Relaxed structures from a DFT study of C on O's site in Ga2O3 (C2/m)

They can include metastable forms and reference structures, such as a clean host or a free molecule. Learned potentials proposed many of the starting structures, and made any amorphous part.

A periodic cell (CGa32O47, charge -2), relaxed in r2SCAN:
80
Lattice="7.5168 1.5199 -5.6385 -6.1282 7.5993 -0.0024 4.7396 7.5993 5.6432" pbc="T T T"
O 3.405 6.05 -5.306
Ga 5.329 3.021 -4.601
Ga 5.332 6.027 -4.642
O 7.249 2.997 -4.28
O 1.12 7.653 -4.268
Ga 8.246 4.513 -3.973
Ga 2.114 6.14 -3.951
Ga 2.258 9.127 -3.86
O 5.034 7.537 -3.56
O 4.948 1.519 -3.443
O 4.975 4.532 -3.445
O 2.542 3.041 -2.22
O 2.633 6.046 -2.193
O 8.669 7.617 -2.217
C 3.11 9.146 -2.151
O 2.577 12.237 -2.204
Ga 5.454 4.607 -1.668
Ga -0.651 6.103 -1.682
Ga 5.173 7.707 -1.728
Ga -0.636 9.143 -1.696
Ga 5.128 10.483 -1.74
Ga 5.404 13.604 -1.656
O 0.314 4.567 -1.38
O 6.345 6.18 -1.408
O 0.353 7.615 -1.405
O 6.358 9.112 -1.394
O 0.33 10.676 -1.395
O 6.307 12.034 -1.402
Ga 2.223 1.503 -1.086
Ga 8.263 6.118 -1.05
Ga 2.303 7.678 -1.073
Ga 8.25 9.117 -1.05
Ga 2.28 10.602 -1.079
Ga 2.223 4.562 -1.04
O 4.111 4.538 -0.357
O -2.024 6.047 -0.435
O -2.008 9.111 -0.445
O 10.19 9.122 -0.347
O 4.075 13.721 -0.348
O 4.148 7.534 -0.163
O 4.133 10.728 -0.165
O 2.049 3.023 0.331
O -4.073 7.581 0.261
O 8.137 7.618 0.348
O 2.022 12.201 0.339
O 2.036 6.066 0.356
O 8.135 10.634 0.367
O 2.028 9.121 0.469
Ga -2.203 7.577 0.964
Ga -2.171 10.652 0.987
Ga 3.945 15.219 1.025
Ga 3.911 6.082 1.104
Ga 3.88 9.136 1.127
Ga 3.919 12.195 1.067
O -0.268 4.508 1.323
O -0.298 7.568 1.311
O -0.277 10.644 1.334
O 5.832 6.048 1.412
O 5.8 9.143 1.422
O 5.835 12.227 1.425
Ga 0.685 6.05 1.649
Ga 6.78 7.604 1.622
Ga 0.648 9.097 1.69
Ga 6.787 10.675 1.652
Ga 0.724 12.141 1.656
O -2.451 9.139 2.063
O 3.559 4.544 2.2
O 3.562 13.714 2.204
O 3.556 7.596 2.292
O 3.531 10.684 2.276
O 1.117 12.108 3.444
O 1.141 15.177 3.386
O 1.131 9.107 3.455
Ga 4.054 7.573 4.047
Ga 4.042 10.642 4.019
O 5.038 9.116 4.282
O -1.109 13.621 4.272
Ga 0.703 10.6 4.6
Ga 0.811 13.662 4.563
O 2.683 10.614 5.288

A periodic cell (CGa32O47), relaxed in r2SCAN:
80
Lattice="7.5168 1.5199 -5.6385 -6.1282 7.5993 -0.0024 4.7396 7.5993 5.6432" pbc="T T T"
O 3.455 6.103 -5.24
Ga 5.35 5.917 -4.76
Ga 5.29 2.994 -4.589
O 7.195 3.038 -4.353
O 1.039 7.545 -4.385
Ga 2.038 9.084 -4.059
Ga 8.208 4.544 -3.999
Ga 2.071 6.078 -3.961
O 4.981 4.558 -3.457
O 4.958 1.493 -3.424
O 4.359 8.325 -2.899
C 2.901 8.904 -2.37
O 2.564 3.024 -2.223
O 2.582 5.966 -2.212
O 8.688 7.589 -2.217
O 2.569 12.185 -2.243
Ga 5.471 4.54 -1.672
Ga -0.68 9.112 -1.65
Ga 5.471 10.651 -1.669
Ga -0.742 6.072 -1.625
O 6.396 6.13 -1.469
Ga 5.413 7.672 -1.483
O 0.384 10.608 -1.461
O 0.257 4.548 -1.331
O 0.28 7.572 -1.35
O 6.478 9.15 -1.311
O 6.439 12.19 -1.346
Ga 2.383 10.54 -1.2
Ga 2.232 1.517 -1.077
Ga 8.32 6.062 -1.061
Ga 2.239 7.542 -1.091
Ga 8.367 9.112 -1.07
Ga 2.199 4.528 -1.042
O 4.127 4.55 -0.366
O 10.209 9.108 -0.351
O 4.077 13.67 -0.368
O -2.019 9.146 -0.349
O 4.172 10.646 -0.319
O -2.037 6.071 -0.203
O 4.12 7.554 -0.201
O 2.03 3.048 0.338
O -4.101 7.623 0.27
O 8.152 7.588 0.35
O 2.054 12.169 0.317
O 2.019 6.053 0.354
O 2.026 9.092 0.351
O 8.173 10.651 0.356
Ga -2.174 10.71 1.022
Ga 3.917 12.151 1.024
Ga 3.927 6.09 1.089
Ga -2.311 7.712 1.108
Ga 3.889 9.101 1.078
Ga 3.884 15.16 1.051
O -0.351 4.566 1.404
O 5.861 6.064 1.376
O -0.397 7.576 1.447
O 5.821 9.105 1.413
O -0.264 10.665 1.353
O 5.816 12.154 1.392
Ga 0.672 9.104 1.623
Ga 6.818 10.635 1.646
Ga 0.685 6.085 1.651
Ga 6.837 7.592 1.682
Ga 0.768 12.159 1.657
O 3.563 4.589 2.209
O -2.516 9.275 2.206
O 3.527 10.638 2.194
O 3.539 13.65 2.234
O 3.522 7.596 2.257
O 1.153 9.112 3.403
O 1.249 15.174 3.432
O 1.21 12.169 3.457
Ga 4.066 10.613 3.933
Ga 4.041 7.596 4.003
Ga -2.097 12.17 3.98
O 5.062 9.106 4.234
O -1.073 13.68 4.234
Ga 0.813 10.617 4.552
Ga 0.813 13.683 4.611
O 2.7 10.583 5.221

A periodic cell (CGa32O47, charge +2), relaxed in r2SCAN:
80
Lattice="7.5168 1.5199 -5.6385 -6.1282 7.5993 -0.0024 4.7396 7.5993 5.6432" pbc="T T T"
O 3.474 6.12 -5.236
Ga 5.38 5.913 -4.79
Ga 5.304 2.998 -4.598
O 7.223 3.027 -4.261
O 1.066 7.571 -4.317
Ga 2.084 9.103 -4.151
Ga 8.23 4.546 -3.952
Ga 2.07 6.052 -3.99
O 4.969 4.565 -3.476
O 4.932 1.511 -3.443
O 4.352 8.142 -2.899
C 3.143 8.481 -2.594
O 2.566 3.044 -2.232
O 2.556 6.009 -2.22
O 8.702 7.607 -2.213
O 2.545 12.141 -2.169
Ga 5.401 4.566 -1.691
Ga -0.678 9.125 -1.696
Ga 5.422 10.669 -1.695
Ga -0.683 6.095 -1.632
O 0.273 4.552 -1.352
O 6.42 6.091 -1.433
O 0.329 7.618 -1.38
Ga 5.496 7.632 -1.353
O 6.452 9.162 -1.381
O 0.338 10.644 -1.439
O 6.424 12.173 -1.377
Ga 2.222 1.528 -1.117
Ga 8.349 6.115 -1.056
Ga 8.368 9.135 -1.064
Ga 2.192 4.53 -1.039
Ga 2.234 7.535 -0.989
Ga 2.131 10.793 -0.838
O 4.097 4.563 -0.358
O -2.011 9.17 -0.398
O 4.035 10.557 -0.441
O 10.224 9.114 -0.34
O 4.081 13.66 -0.341
O -1.998 6.075 -0.227
O 4.111 7.555 -0.183
O -4.049 7.623 0.233
O 2.022 3.052 0.349
O 8.151 7.598 0.332
O 1.996 9.137 0.291
O 8.172 10.651 0.336
O 2.012 6.076 0.362
O 2.021 12.22 0.422
Ga -2.203 7.739 0.929
Ga -2.206 10.694 1.021
Ga 3.904 6.082 1.128
Ga 3.912 9.105 1.078
Ga 3.929 12.196 1.084
Ga 3.898 15.187 1.053
O 5.82 12.136 1.341
O -0.336 4.556 1.43
O 5.827 6.088 1.398
O -0.365 7.583 1.418
O 5.833 9.104 1.369
O -0.288 10.653 1.352
Ga 0.672 9.111 1.645
Ga 6.833 10.625 1.636
Ga 0.681 6.078 1.665
Ga 6.852 7.595 1.677
Ga 0.671 12.175 1.727
O 3.547 4.564 2.229
O 3.488 7.616 2.25
O -2.577 9.171 2.166
O 3.555 10.644 2.164
O 3.562 13.688 2.245
O 1.177 9.121 3.402
O 1.256 15.18 3.417
O 1.207 12.157 3.479
Ga 4.072 10.618 3.922
Ga 4.033 7.598 3.989
Ga -2.096 12.172 4.001
O 5.055 9.106 4.243
O -1.08 13.684 4.258
Ga 0.802 10.609 4.568
Ga 0.822 13.685 4.586
O 2.721 10.578 5.219

A periodic cell (CGa32O47, charge +4), relaxed in r2SCAN:
80
Lattice="7.5168 1.5199 -5.6385 -6.1282 7.5993 -0.0024 4.7396 7.5993 5.6432" pbc="T T T"
O 3.443 6.142 -5.236
Ga 1.649 9.138 -5.024
Ga 5.376 5.927 -4.755
Ga 5.212 3.053 -4.535
O 7.129 3.031 -4.208
O 1.042 7.633 -4.186
Ga 8.218 4.497 -3.953
Ga 2.053 6.098 -3.97
O 4.814 1.509 -3.448
O 4.877 4.618 -3.443
O 4.564 7.854 -3.101
C 3.592 8.175 -2.572
O 2.447 3.015 -2.254
O 2.498 6.082 -2.176
O 8.814 7.636 -2.191
O 2.625 12.127 -2.197
Ga 5.416 4.652 -1.685
Ga -0.666 9.176 -1.74
Ga 5.431 10.618 -1.693
Ga -0.718 6.074 -1.63
Ga 5.463 13.701 -1.588
O 0.325 10.699 -1.466
O 6.506 6.112 -1.414
O 0.269 7.625 -1.399
O 6.472 9.11 -1.43
O 6.419 12.149 -1.368
O 0.252 4.538 -1.34
Ga 2.25 1.558 -1.05
Ga 8.423 6.09 -1.103
Ga 8.366 9.179 -1.085
Ga 2.169 4.512 -1.048
Ga 2.066 7.441 -0.874
Ga 2.124 10.813 -0.891
Ga 5.891 7.603 -0.567
O 4.082 4.593 -0.36
O -1.988 9.22 -0.409
O 4.043 10.561 -0.426
O 4.055 7.587 -0.322
O 10.282 9.115 -0.3
O 4.096 13.691 -0.307
O -1.996 6.091 -0.196
O 1.973 9.116 0.189
O -4.052 7.631 0.324
O 8.08 7.618 0.307
O 8.15 10.651 0.315
O 2.028 3.034 0.357
O 1.968 6.012 0.404
O 2.046 12.202 0.419
Ga -2.117 7.788 0.868
Ga 3.872 9.14 0.988
Ga 3.86 6.05 1.054
Ga -2.184 10.696 1.058
Ga 3.918 12.186 1.107
Ga 3.88 15.173 1.085
O 5.857 6.229 1.279
O 5.86 9.007 1.252
O -0.266 10.68 1.331
O -0.304 7.597 1.392
O 5.811 12.17 1.359
O -0.34 4.523 1.463
Ga 0.691 9.14 1.632
Ga 6.781 10.626 1.591
Ga 0.639 6.051 1.74
Ga 0.651 12.235 1.669
Ga 7.002 7.626 1.842
O 3.432 7.623 2.101
O -2.535 9.129 2.162
O 3.621 10.599 2.19
O 3.661 4.6 2.257
O 3.489 13.686 2.255
O 1.242 9.139 3.382
O 1.106 12.217 3.45
O 1.307 15.187 3.547
Ga 3.862 7.583 3.816
Ga 4.077 10.577 3.973
O 4.998 8.985 4.374
O -1.132 13.798 4.401
Ga 0.796 10.634 4.539
Ga 0.85 13.672 4.657
O 2.682 10.609 5.226

A periodic cell (CGa32O47, charge -1, atomic moments summing to 0.5 μB), relaxed in r2SCAN:
80
Lattice="7.5168 1.5199 -5.6385 -6.1282 7.5993 -0.0024 4.7396 7.5993 5.6432" pbc="T T T"
O 3.421 6.085 -5.286
Ga 5.3 3.04 -4.587
Ga 5.314 6.078 -4.601
O 7.201 3.053 -4.365
O 1.077 7.593 -4.36
Ga 8.208 4.542 -3.973
Ga 2.094 6.112 -3.961
Ga 2.109 9.125 -4.012
O 4.964 1.517 -3.429
O 4.954 4.563 -3.436
O 4.97 7.592 -3.442
O 2.568 3.03 -2.204
O 2.588 6.009 -2.202
O 8.679 7.618 -2.21
C 2.632 9.119 -2.215
O 2.576 12.229 -2.218
Ga 5.407 4.569 -1.657
Ga -0.703 6.069 -1.667
Ga 5.4 7.606 -1.655
Ga -0.67 9.12 -1.655
Ga 5.405 10.637 -1.655
O 0.293 4.55 -1.364
O 6.413 6.088 -1.378
O 0.281 7.577 -1.361
O 6.411 9.121 -1.367
O 0.278 10.663 -1.359
O 6.414 12.16 -1.367
Ga 2.221 1.508 -1.065
Ga 8.325 6.095 -1.051
Ga 2.246 7.599 -1.076
Ga 2.243 10.641 -1.084
Ga 2.2 4.543 -1.032
Ga 8.32 9.122 -1.04
O -2.035 6.066 -0.362
O -2.025 9.119 -0.36
O 10.203 9.123 -0.353
O 4.083 13.69 -0.359
O 4.089 4.55 -0.338
O 4.146 7.567 -0.279
O 4.147 10.677 -0.286
O -4.084 7.598 0.275
O 2.041 12.157 0.34
O 2.035 3.028 0.354
O 2.035 6.078 0.351
O 8.154 7.604 0.353
O 8.152 10.639 0.372
O 2.041 9.117 0.456
Ga -2.22 7.595 1.033
Ga -2.205 10.638 1.04
Ga 3.931 12.163 1.049
Ga 3.917 15.197 1.044
Ga 3.923 6.08 1.062
Ga 3.898 9.124 1.076
O -0.295 4.556 1.362
O 5.84 6.06 1.382
O -0.316 7.596 1.382
O 5.82 9.127 1.391
O -0.304 10.641 1.392
O 5.836 12.183 1.397
Ga 6.808 7.599 1.65
Ga 0.695 6.082 1.651
Ga 0.686 9.113 1.688
Ga 6.811 10.651 1.672
Ga 0.72 12.145 1.655
O 3.558 4.558 2.206
O 3.563 7.589 2.234
O -2.541 9.121 2.197
O 3.562 10.658 2.233
O 3.555 13.677 2.204
O 1.176 12.151 3.435
O 1.194 15.191 3.405
O 1.153 9.125 3.463
Ga 4.037 7.594 4
Ga 4.035 10.63 3.998
Ga -2.102 12.157 3.977
O 5.046 9.113 4.239
O -1.085 13.672 4.233
Ga 0.802 10.645 4.607
Ga 0.821 13.679 4.577
O 2.688 10.644 5.287

A periodic cell (CGa32O47, charge +1, atomic moments summing to 0.6 μB), relaxed in r2SCAN:
80
Lattice="7.5168 1.5199 -5.6385 -6.1282 7.5993 -0.0024 4.7396 7.5993 5.6432" pbc="T T T"
O 3.464 6.117 -5.234
Ga 5.366 5.917 -4.784
Ga 5.289 2.992 -4.595
O 7.194 3.047 -4.313
O 1.056 7.575 -4.331
Ga 2.06 9.122 -4.091
Ga 8.214 4.548 -3.977
Ga 2.078 6.081 -3.963
O 4.969 4.561 -3.47
O 4.933 1.5 -3.434
O 4.359 8.228 -2.914
C 3.068 8.706 -2.503
O 2.566 3.03 -2.223
O 2.57 5.983 -2.202
O 8.697 7.591 -2.217
O 2.549 12.145 -2.203
Ga 5.434 4.552 -1.688
Ga -0.693 9.109 -1.674
Ga 5.44 10.66 -1.682
Ga -0.708 6.084 -1.629
O 6.406 6.108 -1.45
Ga 5.441 7.647 -1.451
O 0.356 10.617 -1.45
O 0.31 7.598 -1.369
O 6.431 12.177 -1.364
O 0.265 4.55 -1.342
O 6.458 9.154 -1.347
Ga 2.222 1.516 -1.097
Ga 8.337 6.088 -1.056
Ga 8.361 9.118 -1.069
Ga 2.194 4.526 -1.037
Ga 2.245 7.546 -1.05
Ga 2.22 10.685 -0.966
O 4.116 4.55 -0.361
O -2.022 9.147 -0.37
O 4.096 10.612 -0.379
O 4.083 13.661 -0.354
O 10.211 9.112 -0.347
O -2.02 6.072 -0.221
O 4.125 7.552 -0.189
O 2.024 3.055 0.346
O -4.082 7.626 0.253
O 8.159 7.586 0.338
O 2.014 9.123 0.316
O 8.17 10.651 0.344
O 2.019 6.079 0.357
O 2.037 12.173 0.357
Ga -2.267 7.719 1.036
Ga -2.188 10.703 1.017
Ga 3.938 12.172 1.049
Ga 3.925 6.086 1.109
Ga 3.911 9.096 1.084
Ga 3.898 15.173 1.056
O -0.273 10.656 1.348
O -0.344 4.563 1.421
O 5.851 6.073 1.392
O -0.384 7.577 1.434
O 5.833 9.105 1.389
O 5.831 12.155 1.367
Ga 0.667 9.104 1.632
Ga 6.828 10.634 1.645
Ga 0.685 6.081 1.655
Ga 6.852 7.593 1.674
Ga 0.723 12.163 1.691
O 3.559 4.577 2.22
O -2.542 9.23 2.185
O 3.551 10.64 2.174
O 3.551 13.665 2.237
O 3.507 7.604 2.254
O 1.164 9.111 3.4
O 1.249 15.174 3.424
O 1.204 12.159 3.468
Ga 4.069 10.618 3.925
Ga 4.036 7.595 3.999
Ga -2.091 12.169 3.99
O 5.054 9.106 4.239
O -1.079 13.681 4.256
Ga 0.803 10.609 4.558
Ga 0.816 13.683 4.6
O 2.707 10.586 5.213

A periodic cell (CGa32O47, charge +3, atomic moments summing to 0.7 μB), relaxed in r2SCAN:
80
Lattice="7.5168 1.5199 -5.6385 -6.1282 7.5993 -0.0024 4.7396 7.5993 5.6432" pbc="T T T"
O 3.465 6.106 -5.269
Ga 5.361 5.921 -4.782
Ga 5.322 3.003 -4.603
O 7.241 3.038 -4.229
O 1.118 7.62 -4.227
Ga 2.128 9.128 -4.12
Ga 2.119 6.09 -3.962
Ga 8.239 4.562 -3.936
O 4.939 4.569 -3.482
O 4.937 1.522 -3.429
O 4.559 7.998 -3.174
O 4.572 10.246 -3.186
C 3.738 9.127 -2.889
O 2.597 3.03 -2.201
O 2.536 6.11 -2.163
O 8.743 7.601 -2.18
O 2.562 12.16 -2.152
Ga 5.443 4.585 -1.727
Ga -0.66 6.071 -1.665
Ga -0.682 9.142 -1.687
Ga 5.444 7.617 -1.5
Ga 5.451 10.623 -1.507
O 6.428 6.107 -1.426
O 0.314 7.624 -1.361
O 0.329 10.655 -1.408
O 6.416 12.143 -1.433
O 0.297 4.536 -1.344
O 6.462 9.117 -1.336
Ga 2.201 1.502 -1.108
Ga 2.192 4.535 -1.07
Ga 8.349 6.121 -1.008
Ga 8.378 9.124 -1.036
Ga 2.141 7.456 -0.856
Ga 2.145 10.809 -0.849
O 4.103 4.613 -0.414
O -1.981 6.033 -0.3
O 4.033 7.62 -0.308
O 10.244 9.113 -0.326
O -1.989 9.164 -0.306
O 4.041 10.633 -0.314
O 4.104 13.66 -0.323
O -4.038 7.592 0.195
O 1.985 9.128 0.244
O 8.175 10.646 0.335
O 2.064 3.017 0.383
O 2.005 6.029 0.422
O 8.179 7.599 0.353
O 2.001 12.217 0.431
Ga -2.129 7.596 0.839
Ga -2.171 10.786 0.868
Ga 3.911 6.104 1.113
Ga 3.93 9.133 1.082
Ga 3.949 12.191 1.1
Ga 3.936 15.199 1.059
O -0.345 4.555 1.438
O 5.81 6.104 1.366
O -0.335 7.59 1.426
O 5.837 9.126 1.379
O -0.341 10.621 1.387
O 5.865 12.164 1.382
Ga 0.672 6.06 1.729
Ga 6.852 7.608 1.659
Ga 0.694 9.115 1.654
Ga 6.862 10.637 1.662
Ga 0.639 12.174 1.71
O 3.566 4.528 2.186
O 3.505 7.625 2.216
O 3.536 10.647 2.195
O 3.59 13.695 2.231
O 1.189 9.107 3.408
O 1.257 15.179 3.403
O 1.179 12.142 3.454
Ga 4.067 10.609 3.941
Ga 4.029 7.589 3.978
Ga -2.121 12.145 3.975
O -1.11 13.66 4.24
O 5.049 9.095 4.255
Ga 0.792 13.667 4.544
Ga 0.809 10.606 4.568
O 2.721 10.576 5.231

A periodic cell (CGa32O47, charge -2), relaxed in r2SCAN:
80
Lattice="7.5168 1.5199 -5.6385 -6.1282 7.5993 -0.0024 4.7396 7.5993 5.6432" pbc="T T T"
O 3.427 5.987 -5.249
Ga 5.308 3.042 -4.591
Ga 5.318 6.073 -4.594
O 7.168 3.048 -4.198
O 1.029 7.572 -4.206
Ga 8.244 4.518 -3.987
Ga 2.082 6.086 -3.983
Ga 2.13 9.107 -4.032
O 4.943 1.522 -3.452
O 4.927 4.552 -3.425
O 5.021 7.535 -3.38
O 2.565 3.008 -2.183
O 2.554 6.071 -2.202
O 8.679 7.6 -2.236
O 2.509 9.112 -2.183
O 2.595 12.152 -2.208
Ga 5.43 4.561 -1.666
Ga -0.7 6.066 -1.689
Ga -0.675 9.136 -1.694
Ga 5.44 7.583 -1.626
Ga 5.446 10.638 -1.633
O 0.317 4.548 -1.42
O 6.445 6.064 -1.351
O 0.284 7.593 -1.381
O 0.318 10.663 -1.376
O 6.432 9.11 -1.347
O 6.419 12.167 -1.324
Ga 8.348 6.075 -1.069
Ga 2.19 7.598 -1.056
Ga 8.348 9.12 -1.065
Ga 2.207 10.633 -1.055
Ga 2.218 1.445 -0.995
Ga 2.209 4.545 -1.045
O 4.099 4.608 -0.365
O -1.934 5.941 -0.356
O 10.224 9.116 -0.364
O -1.923 9.258 -0.368
O 4.093 13.669 -0.372
O 4.083 7.607 -0.342
O 4.089 10.631 -0.346
O 2.013 6.103 0.349
C -4.068 7.605 0.298
O 8.174 7.599 0.313
O 2.038 12.167 0.349
O 2.05 3.129 0.367
O 2.011 9.118 0.375
O 8.157 10.615 0.362
Ga -2.186 10.647 1.017
Ga 3.925 12.154 1.031
Ga 3.909 15.193 1.048
Ga 3.909 6.09 1.052
Ga -2.303 7.603 1.063
Ga 3.894 9.122 1.069
O 5.83 6.098 1.344
O 5.815 9.132 1.345
O -0.285 4.517 1.392
O -0.35 7.605 1.38
O -0.274 10.7 1.401
O 5.826 12.143 1.391
Ga 0.647 6.078 1.63
Ga 6.834 7.618 1.628
Ga 0.643 9.131 1.653
Ga 6.838 10.63 1.695
Ga 0.734 12.207 1.696
O 3.556 4.565 2.181
O 3.553 7.603 2.211
O -2.483 9.194 2.249
O 3.516 10.657 2.196
O 3.548 13.654 2.184
O 1.307 15.2 3.314
O 1.137 9.136 3.431
O 1.164 12.194 3.475
Ga -2.102 12.145 3.945
Ga 4.07 7.603 3.992
Ga 4.014 10.658 3.967
O 5.011 9.154 4.163
O -1.119 13.651 4.176
Ga 0.809 10.66 4.615
Ga 0.824 13.757 4.658
O 2.7 10.605 5.285

A periodic cell (CGa32O47, atomic moments summing to 1.3 μB), relaxed in r2SCAN:
80
Lattice="7.5168 1.5199 -5.6385 -6.1282 7.5993 -0.0024 4.7396 7.5993 5.6432" pbc="T T T"
O 3.424 6.087 -5.297
Ga 5.275 3.05 -4.587
Ga 5.318 6.076 -4.605
O 7.14 3.068 -4.185
O 1.013 7.571 -4.181
Ga 8.222 4.538 -3.984
Ga 2.097 6.099 -3.981
Ga 1.993 9.12 -3.9
O 4.978 7.604 -3.454
O 4.919 1.52 -3.436
O 4.902 4.579 -3.436
O 2.578 3.052 -2.222
O 2.572 6.092 -2.203
O 8.707 7.596 -2.214
O 2.583 12.152 -2.212
O 2.523 9.12 -2.142
Ga 5.418 4.565 -1.675
Ga -0.674 6.07 -1.697
Ga 5.422 7.599 -1.669
Ga -0.674 9.124 -1.685
Ga 5.422 10.633 -1.669
O 0.317 4.551 -1.389
O 6.428 6.08 -1.391
O 0.293 7.595 -1.353
O 6.426 9.116 -1.38
O 0.293 10.654 -1.362
O 6.422 12.154 -1.377
Ga 2.253 1.53 -1.102
Ga 2.22 4.567 -1.051
Ga 8.341 6.075 -1.066
Ga 8.339 9.117 -1.06
Ga 2.202 7.595 -1.022
Ga 2.2 10.648 -1.029
O 4.097 4.564 -0.354
O -1.996 6.054 -0.377
O -2 9.143 -0.373
O 4.098 10.641 -0.351
O 4.093 13.68 -0.36
O 4.1 7.601 -0.347
O 10.221 9.12 -0.346
O 2.042 3.036 0.347
O 8.157 7.6 0.328
O 8.152 10.638 0.346
O 2.037 12.161 0.342
O 2.043 6.075 0.353
C -4.163 7.599 0.41
O 2.043 9.123 0.382
Ga 3.926 6.082 1.049
Ga -2.138 7.6 1.013
Ga -2.199 10.643 1.033
Ga 3.928 12.16 1.038
Ga 3.889 15.19 1.048
Ga 3.921 9.123 1.056
O -0.289 4.546 1.367
O 5.833 6.077 1.366
O -0.27 7.595 1.381
O 5.828 9.13 1.373
O -0.293 10.643 1.382
O 5.833 12.176 1.373
Ga 6.82 7.605 1.625
Ga 0.709 12.161 1.649
Ga 0.71 6.062 1.656
Ga 0.707 9.127 1.671
Ga 6.821 10.653 1.653
O 3.57 4.561 2.203
O 3.581 7.599 2.215
O -2.538 9.116 2.185
O 3.574 10.645 2.21
O 3.519 13.66 2.199
O 1.184 9.121 3.439
O 1.181 12.148 3.422
O 1.211 15.201 3.38
Ga 4.046 7.597 3.993
Ga 4.043 10.637 3.985
Ga -2.087 12.158 3.974
O 5.052 9.118 4.275
O -1.076 13.676 4.269
Ga 0.865 13.675 4.538
Ga 0.811 10.638 4.592
O 2.701 10.638 5.285

A periodic cell (CGa32O47, charge +2), relaxed in r2SCAN:
80
Lattice="7.5168 1.5199 -5.6385 -6.1282 7.5993 -0.0024 4.7396 7.5993 5.6432" pbc="T T T"
O 3.436 6.119 -5.327
Ga 5.305 6.055 -4.676
Ga 5.344 3.043 -4.623
O 7.256 3.011 -4.26
O 1.142 7.672 -4.289
Ga 8.193 4.561 -3.989
Ga 2.084 6.127 -4.009
C 4.287 9.123 -4.036
Ga 2.247 9.138 -3.912
O 4.957 1.53 -3.478
O 4.926 4.61 -3.475
O 4.69 7.851 -3.354
O 4.701 10.391 -3.358
O 2.588 3.157 -2.295
O 2.428 6.16 -2.196
O 8.73 7.587 -2.172
O 2.555 12.178 -2.218
O 2.155 9.112 -2.066
Ga -0.627 5.991 -1.798
Ga -0.519 9.22 -1.803
Ga 5.373 4.65 -1.701
Ga 5.38 7.673 -1.613
Ga 5.391 10.594 -1.628
O 0.316 4.507 -1.359
O 6.387 6.16 -1.437
O 6.4 12.106 -1.448
O 6.438 9.13 -1.313
O 0.254 10.78 -1.306
Ga 2.244 1.676 -1.237
Ga 2.203 4.623 -1.073
O 0.054 7.582 -1.14
Ga 8.315 6.085 -1.042
Ga 8.349 9.094 -1.02
Ga 2.165 10.686 -1.015
Ga 2.124 7.612 -0.933
O -2.039 5.929 -0.51
O -2.018 9.259 -0.528
O 4.057 4.618 -0.373
O 10.245 9.113 -0.363
O 4.092 13.671 -0.371
O 4.045 7.626 -0.324
O 4.052 10.616 -0.345
O 2.041 2.991 0.328
Ga -1.741 7.605 0.343
O 8.179 10.642 0.342
O 2.015 12.167 0.343
O 2.012 6.082 0.375
O 8.176 7.593 0.376
O 2.011 9.127 0.441
Ga -2.243 10.657 0.963
Ga 3.921 12.156 1.013
Ga 3.978 15.216 0.987
Ga 3.92 6.088 1.06
Ga 3.912 9.113 1.082
O 5.836 12.203 1.312
O -0.34 4.587 1.38
O 5.837 6.068 1.394
O 5.844 9.108 1.44
O -0.392 10.551 1.392
O -0.295 7.573 1.503
Ga 6.804 10.671 1.585
Ga 0.627 12.087 1.577
Ga 0.729 6.052 1.72
Ga 6.854 7.586 1.682
Ga 0.709 9.103 1.731
O 3.578 13.697 2.141
O 3.546 4.523 2.177
O 3.58 7.582 2.233
O 3.605 10.651 2.209
O 1.169 12.016 3.337
O 1.221 9.074 3.463
O 1.139 15.173 3.54
Ga 4.076 7.568 3.993
Ga 4.048 10.591 3.979
Ga -2.118 12.119 3.953
O 5.088 9.09 4.307
O -1.069 13.625 4.267
Ga 0.824 13.489 4.405
Ga 0.8 10.559 4.578
O 2.708 10.617 5.271

A periodic cell (CGa32O47, charge +4), relaxed in r2SCAN:
80
Lattice="7.5168 1.5199 -5.6385 -6.1282 7.5993 -0.0024 4.7396 7.5993 5.6432" pbc="T T T"
O 3.465 6.171 -5.289
Ga 5.272 3.096 -4.724
Ga 5.342 6.002 -4.728
O 7.204 3.057 -4.399
O 1.029 7.582 -4.35
Ga 8.216 4.534 -4.011
Ga 2.088 6.122 -4.003
O 4.936 4.574 -3.502
C 3.819 8.494 -3.532
O 5.178 1.534 -3.44
Ga 1.104 9.14 -3.428
O 4.73 7.629 -3.131
O 2.894 8.814 -2.657
O 2.636 3.113 -2.31
O 2.541 6.102 -2.21
O 8.69 7.585 -2.216
O 2.574 12.105 -2.236
Ga 5.431 4.517 -1.741
Ga -0.669 6.129 -1.688
Ga 5.46 10.663 -1.668
Ga -0.827 9.131 -1.581
O 0.42 10.526 -1.623
O 0.374 7.704 -1.53
O 0.291 4.599 -1.375
O 6.457 6.01 -1.398
Ga 5.539 7.559 -1.352
O 6.447 9.119 -1.42
O 6.446 12.183 -1.386
Ga 2.145 1.701 -1.207
Ga 2.231 4.58 -1.081
Ga 8.359 6.069 -1.1
Ga 8.354 9.12 -1.095
Ga 2.226 7.48 -0.92
Ga 2.221 10.779 -0.885
O 4.128 4.529 -0.397
O -2.173 9.111 -0.378
O 10.204 9.127 -0.372
O 4.093 10.599 -0.402
O 4.077 13.66 -0.381
O -2.054 6.174 -0.312
O 4.079 7.59 -0.265
O 2.037 9.121 0.207
O 2.032 3.047 0.309
O 8.164 10.654 0.29
O 2.045 6.043 0.376
O 8.139 7.623 0.362
O 2.039 12.201 0.358
Ga -2.101 7.734 0.944
Ga 3.863 15.135 0.948
Ga 3.928 6.109 1.13
Ga 3.948 9.127 1.074
Ga -2.216 10.725 1.056
Ga 3.937 12.198 1.072
O -0.267 10.633 1.194
O -0.262 7.587 1.273
O 5.828 12.206 1.342
O -0.341 4.557 1.392
O 5.839 6.119 1.386
O 5.856 9.129 1.377
Ga 0.725 9.128 1.601
Ga 6.818 10.686 1.571
Ga 0.661 12.169 1.614
Ga 0.696 6.05 1.666
Ga 6.852 7.617 1.723
O 3.58 4.589 2.225
O 3.537 7.636 2.238
O -2.457 9.177 2.177
O 3.547 10.657 2.153
O 3.498 13.704 2.218
O 1.174 9.105 3.361
O 1.205 12.113 3.367
O 1.139 15.232 3.55
Ga 4.039 10.685 3.912
Ga 4.057 7.618 4.003
Ga -2.066 12.183 3.999
O 5.034 9.164 4.24
O -1.05 13.704 4.279
Ga 0.812 10.6 4.505
Ga 0.838 13.567 4.475
O 2.688 10.661 5.199
